MnFe2In3 (P4/mmm)

This crystal was built from MnCo2Al3 (P4/mmm) by replacing Al by Tl, then replacing Tl by In, then replacing Co by Fe.

Method
The geometry is from PBEsol (VASP, 500 eV cutoff) under symmetry constraints. Single-point runs followed with the hybrid HSE06 (our DFT code).

Computing times, on virtual CPUs of a shared AMD EPYC server
Method | k-points | One run
PBEsol (VASP) | 12×12×4 | not given
MS1 (VASP) | 12×12×4 | not given
r2SCAN (our DFT code) | 12×12×4 | 79 s on 1 CPU
HSE06 (our DFT code) | 10×10×3 | 55 s on 8 CPUs
PBEsol+DMFT (w2dynamics) | 14×14×4 | not given
One run is the wall time to compute the 6-atom cell from scratch, at fixed geometry with those k-points, plus any analysis of its bands, orbitals and charges, which differs between methods. DMFT's k-points and times are for primitive cells, which can have fewer atoms, and one run covers its bands and all the iterations of its loop.

A machine-learned potential finds that this structure, once disturbed, distorts and gains at least 21 meV per atom. The formation energy's elemental references include antiferromagnetic fcc Mn. The anisotropy is the energy with the spins across an axis, as a mean over such directions, less that with them along it. Here that axis is the crystal's main axis of symmetry. It is the spin-orbit part alone, with no dipolar or shape energy, for a perfectly ordered crystal at 0 K, from the magnetic force theorem on a finer k-mesh than the one listed (in the first method, 22×22×6). In tests on 17 metals, PBEsol gave the measured sign for 16, but came within a factor of two for only 10. HSE06 tends to make a metal's bands too wide and its moments too large, so a GGA is often nearer to measurement. Bulk MnFe2In3 was computed with parallel spins. At its relaxed geometry under PBEsol, the lower of two antiparallel starts ends about 15 meV per magnetic atom lower, so the moment, gap and stability given are not the ground state's.

Properties
Property | PBEsol | HSE06
Formation energy (eV/atom) | 0.282 | n/a
Spin moment per atom (μB) | 1.27 | 1.49
Volume per atom (Å³) | 16.04 | n/a
Magnetocrystalline anisotropy (positive for an easy axis), in meV/atom | −0.170 | n/a

It has no band gap in PBEsol, and the states at the Fermi level are mainly Fe d. It has none in HSE06 either. In our DFT code, PBEsol gives a magnetocrystalline anisotropy (positive for an easy axis) of −0.260 meV/atom. r2SCAN in our DFT code disagrees on the volume per atom, giving 17.29 Å³. LDA in our DFT code has no result, as it relaxes the crystal to another structure. Dynamical mean-field theory (PBEsol+DMFT in w2dynamics; U = 6.6 eV and J = 0.82 eV on Fe d; U = 6 eV and J = 0.76 eV on Mn d) describes the paramagnet at 600 K. Such results depend on U and J. The paramagnet is a bad metal, in which d electrons of Mn scatter too strongly to form quasiparticles, so it has no mass enhancement. It has unscreened d moments of up to 3.2 μB.

Stability
At 0 K, PBEsol in our DFT code finds no imaginary vibration at the zone centre, though the machine-learned potential PET-OMat-S finds it unstable, with imaginary vibration in a supercell of 24 atoms (down to 51i cm⁻¹). In PBEsol it is unstable against its elements.

Structure
{"space_group": "P4/mmm (No. 123)", "abc_angstrom": [2.912, 2.912, 11.351], "angles": [90, 90, 90], "sites": [["In", "1d", 0.5, 0.5, 0.5], ["In", "2h", 0.5, 0.5, 0.1714], ["Mn", "1a", 0, 0, 0], ["Fe", "2g", 0, 0, 0.3358]]}